Relaxed structures: CPH6F

In a sheet of CPH6F, every C atom was replaced by Si or Ge. Each began in the structure of CPH6F, and the atoms and the in-plane lattice relaxed within its symmetry.

A sheet of CPH6F, unstable to distortion according to a learned potential, relaxed in TPSS (VASP):
9
Lattice="5.26 0 0 -2.63 4.5553 0 0 0 15.5691" pbc="T T F"
H 0 2.009 6.447
H -0.89 3.551 6.447
H 0.89 3.551 6.447
C 0 3.037 6.818
P 0 3.037 8.646
F 2.63 1.518 8.996
H -1.213 2.336 9.019
H 1.213 2.336 9.019
H 0 4.438 9.019

A sheet of SiPH6F, unstable to distortion according to a learned potential, relaxed in r2SCAN (VASP):
9
Lattice="5.1854 0 0 -2.5927 4.4907 0 0 0 15.8491" pbc="T T F"
H 0 1.596 6.323
H -1.21 3.693 6.323
H 1.21 3.693 6.323
Si 0 2.994 6.808
P 0 2.994 9.042
H -1.227 2.286 9.407
H 1.227 2.286 9.407
H 0 4.41 9.407
F 2.593 1.497 9.452

A sheet of SiPH6F, unstable to distortion according to a learned potential, relaxed in TPSS (VASP):
9
Lattice="5.2123 0 0 -2.6062 4.514 0 0 0 15.8491" pbc="T T F"
H 0 1.612 6.297
H -1.21 3.708 6.297
H 1.21 3.708 6.297
Si 0 3.009 6.787
P 0 3.009 9.034
H -1.225 2.302 9.417
H 1.225 2.302 9.417
H 0 4.423 9.417
F 2.606 1.505 9.528

A sheet of GePH6F, unstable to distortion according to a learned potential, relaxed in r2SCAN (VASP) (doubtful):
9
Lattice="5.1952 0 0 -2.5976 4.4992 0 0 0 15.9037" pbc="T T F"
H 0 1.56 6.322
H -1.246 3.719 6.322
H 1.246 3.719 6.322
Ge 0 2.999 6.817
P 0 2.999 9.105
F 2.598 1.5 9.488
H -1.227 2.291 9.461
H 1.227 2.291 9.461
H 0 4.416 9.461

A sheet of GePH6F, unstable to distortion according to a learned potential, relaxed in PBEsol (VASP):
9
Lattice="5.1098 0 0 -2.5549 4.4252 0 0 0 15.9037" pbc="T T F"
H 0 1.503 6.29
H -1.254 3.674 6.29
H 1.254 3.674 6.29
Ge 0 2.95 6.796
P 0 2.95 9.084
H -1.253 2.227 9.456
H 1.253 2.227 9.456
H 0 4.397 9.456
F 2.555 1.475 9.64

A sheet of GePH6F, unstable to distortion according to a learned potential, relaxed in TPSS (VASP):
9
Lattice="5.2221 0 0 -2.6111 4.5225 0 0 0 15.9037" pbc="T T F"
H 0 1.559 6.283
H -1.261 3.743 6.283
H 1.261 3.743 6.283
Ge 0 3.015 6.793
P 0 3.015 9.108
H -1.227 2.307 9.478
H 1.227 2.307 9.478
H 0 4.431 9.478
F 2.611 1.508 9.575
